Cubic Mn3Ru from first principles

Mn3Ru was modelled from Mn3Ir (Pm-3m) by replacing Ir by Ru.

Structure relaxed by r2SCAN in our DFT code. Also run on that structure: the hybrid HSE06 (our DFT code). Relaxed separately: PBEsol (our DFT code) and the machine-learned potential PET-OMat-S.

Computing times, on virtual CPUs of a shared AMD EPYC server
Method | k-points | One run
r2SCAN (our DFT code) | 11×11×11 | 16 s on 1 CPU
r2SCAN (VASP) | 11×11×11 | not given
PBEsol (our DFT code) | 11×11×11 | 14 s on 1 CPU
r2SCAN+SOC (VASP) | 11×11×11 | not given
LAK (VASP) | 11×11×11 | not given
HSE06 (our DFT code) | 9×9×9 | 30 s on 4 CPUs
MN12-SX (VASP) | 10×10×10 | not given
RPA@PBEsol (VASP) | n/a | not given
PET-OMat-S | n/a | under 1 s on 1 CPU
One run is the wall time to compute the 4-atom cell from scratch, at fixed geometry with those k-points, plus any analysis of its bands, orbitals and charges, which differs between methods. MN12-SX (VASP) takes its exact exchange from every second k-point along each axis. The RPA's time for a cell covers about twenty starts of its program, on the primitive cell and several k-meshes, which count as one run.

The properties listed below are for a state without spin. Of similar compositions that were left so, about one in seven turned out to have a magnetic state that lies lower, so the missing moment may come from the set-up. The formation energy's elemental references include antiferromagnetic fcc Mn. HSE06 tends to make a metal's bands too wide and its moments too large, so a GGA is often nearer to measurement. The density of states is a broadened average over interpolated bands, and can be 20% or more from the value at the Fermi level itself. A review of the runs doubts the formation energy, density of states and volume per atom from r2SCAN (our DFT code), r2SCAN+SOC (VASP), LAK (VASP), HSE06 (our DFT code) and MN12-SX (VASP), as a missing or small moment may come from starting with too little spin, or none.

The crystal is cubic (Pm-3m). Its primitive cell in fractional coordinates:
a, b, c = 3.563, 3.563, 3.563 Å; α, β, γ = 90°, 90°, 90°
Mn 0 0.5 0.5
Mn 0.5 0 0.5
Mn 0.5 0.5 0
Ru 0 0 0

At 0 K, PBEsol finds no imaginary vibration at the zone centre. In r2SCAN it is unstable against its elements, as long as it has no moment. The RPA's numerical error is about 5 meV per atom in a crystal with a clear gap and 15 in one without (40 in a magnetic metal), or at times three times that, so it doesn't resolve smaller differences. Its formation energies count from magnetic elements whose own energies can be 0.1 to 0.2 eV per atom off. In RPA@PBEsol (VASP), at the r2SCAN geometry and so with some strain energy, this crystal's formation energy from the elements is 0.057 eV/atom.

Property | Method and value
Formation energy (eV/atom) | r2SCAN gives 0.454, PBEsol gives 0.059, PET-OMat-S gives −0.011
Volume per atom (Å³) | r2SCAN gives 11.31, PBEsol gives 11.20, PET-OMat-S gives 12.24
Bulk modulus (GPa) | PBEsol gives 314, PET-OMat-S gives 134
Density of states at E_F (states/eV per atom) | r2SCAN gives 1.45, HSE06 gives 0.82, PBEsol gives 1.54
Shear modulus (GPa) | PBEsol gives 162, PET-OMat-S gives 67
Debye temperature from elasticity (K) | PBEsol gives 601, PET-OMat-S gives 393
Highest phonon at Γ (cm⁻¹) | PET-OMat-S gives 243

It has no band gap in r2SCAN, and the states at the Fermi level are mainly Mn d. It has none in HSE06 or MN12-SX either. LAK in the program VASP disagrees on the formation energy, giving 0.926 eV/atom.